Relaxed structures: YZn2Al2

One point defect at a time was put into YZn2Al2: Al vacancy; Y-on-Al antisite; Ne interstitial. The perfect cell has 25 atoms. Its lattice was held, and the atoms relaxed.

YZn2Al2 (I4/mmm), relaxed in r2SCAN+D3(BJ):
{"group": "I4/mmm", "cell": {"a": 4.054, "c": 10.842}, "sites": [["Al", "4d", 0, 0.5, 0.25], ["Y", "2a", 0, 0, 0], ["Zn", "4e", 0, 0, 0.3913]]}

A neutral Al vacancy in YZn2Al2 (I4/mmm), 25-atom cell, relaxed in r2SCAN:
{"group": "I-4", "cell": {"a": 9.12, "c": 10.906}, "sites": [["Al", "2c", 0, 0.5, 0.25], ["Al", "8g", 0.1011, 0.2009, 0.2486], ["Al", "8g", 0.1033, 0.1949, 0.7531], ["Y", "2a", 0, 0, 0], ["Y", "8g", 0.1037, 0.7053, 0.4963], ["Zn", "4e", 0, 0, 0.3902], ["Zn", "8g", 0.0928, 0.6837, 0.8795], ["Zn", "8g", 0.0965, 0.6954, 0.1021]]}

A neutral Al vacancy in YZn2Al2 (I4/mmm), 25-atom cell, relaxed in PBEsol:
{"group": "I-4", "cell": {"a": 9.066, "c": 10.852}, "sites": [["Al", "2c", 0, 0.5, 0.25], ["Al", "8g", 0.1042, 0.192, 0.7551], ["Al", "8g", 0.1043, 0.2008, 0.2468], ["Y", "2a", 0, 0, 0], ["Y", "8g", 0.106, 0.7079, 0.4943], ["Zn", "4e", 0, 0, 0.3898], ["Zn", "8g", 0.0856, 0.6667, 0.8743], ["Zn", "8g", 0.0953, 0.6946, 0.0986]]}

A neutral Y-on-Al antisite in YZn2Al2 (I4/mmm), 25-atom cell, relaxed in r2SCAN:
{"group": "I-4", "cell": {"a": 9.12, "c": 10.906}, "sites": [["Al", "2c", 0, 0.5, 0.25], ["Al", "8g", 0.0989, 0.1994, 0.253], ["Al", "8g", 0.1018, 0.1931, 0.7485], ["Y", "2a", 0, 0, 0], ["Y", "2d", 0, 0.5, 0.75], ["Y", "8g", 0.0972, 0.7022, 0.495], ["Zn", "4e", 0, 0, 0.3933], ["Zn", "8g", 0.099, 0.6977, 0.1103], ["Zn", "8g", 0.1072, 0.7165, 0.8965]]}

A neutral Y-on-Al antisite in YZn2Al2 (I4/mmm), 25-atom cell, relaxed in PBEsol:
{"group": "I-4", "cell": {"a": 9.066, "c": 10.852}, "sites": [["Al", "2c", 0, 0.5, 0.25], ["Al", "8g", 0.0987, 0.1997, 0.2536], ["Al", "8g", 0.1018, 0.1936, 0.7486], ["Y", "2a", 0, 0, 0], ["Y", "2d", 0, 0.5, 0.75], ["Y", "8g", 0.097, 0.7021, 0.4956], ["Zn", "4e", 0, 0, 0.3935], ["Zn", "8g", 0.0982, 0.6977, 0.1098], ["Zn", "8g", 0.1074, 0.7166, 0.8963]]}

A neutral Ne interstitial in YZn2Al2 (I4/mmm), 25-atom cell, relaxed in r2SCAN:
{"group": "I4", "cell": {"a": 9.12, "c": 10.906}, "sites": [["Al", "4b", 0, 0.5, 0.3501], ["Al", "8c", 0.1042, 0.207, 0.3449], ["Al", "8c", 0.1049, 0.2118, 0.8643], ["Ne", "2a", 0, 0, 0.7362], ["Y", "2a", 0, 0, 0.5365], ["Y", "8c", 0.1036, 0.7002, 0.0992], ["Zn", "2a", 0, 0, 0.2156], ["Zn", "2a", 0, 0, 0.9972], ["Zn", "8c", 0.0922, 0.6999, 0.4955], ["Zn", "8c", 0.0956, 0.7043, 0.7122]]}

A neutral Ne interstitial in YZn2Al2 (I4/mmm), 25-atom cell, relaxed in PBEsol:
{"group": "I4", "cell": {"a": 9.066, "c": 10.852}, "sites": [["Al", "4b", 0, 0.5, 0.3495], ["Al", "8c", 0.1043, 0.2065, 0.3447], ["Al", "8c", 0.1048, 0.2115, 0.8648], ["Ne", "2a", 0, 0, 0.7382], ["Y", "2a", 0, 0, 0.5376], ["Y", "8c", 0.1034, 0.7003, 0.0988], ["Zn", "2a", 0, 0, 0.2153], ["Zn", "2a", 0, 0, 0.9981], ["Zn", "8c", 0.0916, 0.7, 0.4955], ["Zn", "8c", 0.0957, 0.7047, 0.7116]]}

A neutral Ne interstitial in YZn2Al2 (I4/mmm), 25-atom cell, relaxed in r2SCAN+D3(BJ):
{"group": "I4", "cell": {"a": 9.066, "c": 10.842}, "sites": [["Al", "4b", 0, 0.5, 0.3498], ["Al", "8c", 0.1041, 0.2067, 0.3448], ["Al", "8c", 0.1049, 0.2117, 0.8642], ["Ne", "2a", 0, 0, 0.7377], ["Y", "2a", 0, 0, 0.5377], ["Y", "8c", 0.1034, 0.7002, 0.0991], ["Zn", "2a", 0, 0, 0.2154], ["Zn", "2a", 0, 0, 0.9974], ["Zn", "8c", 0.0921, 0.6999, 0.4954], ["Zn", "8c", 0.0957, 0.7045, 0.712]]}
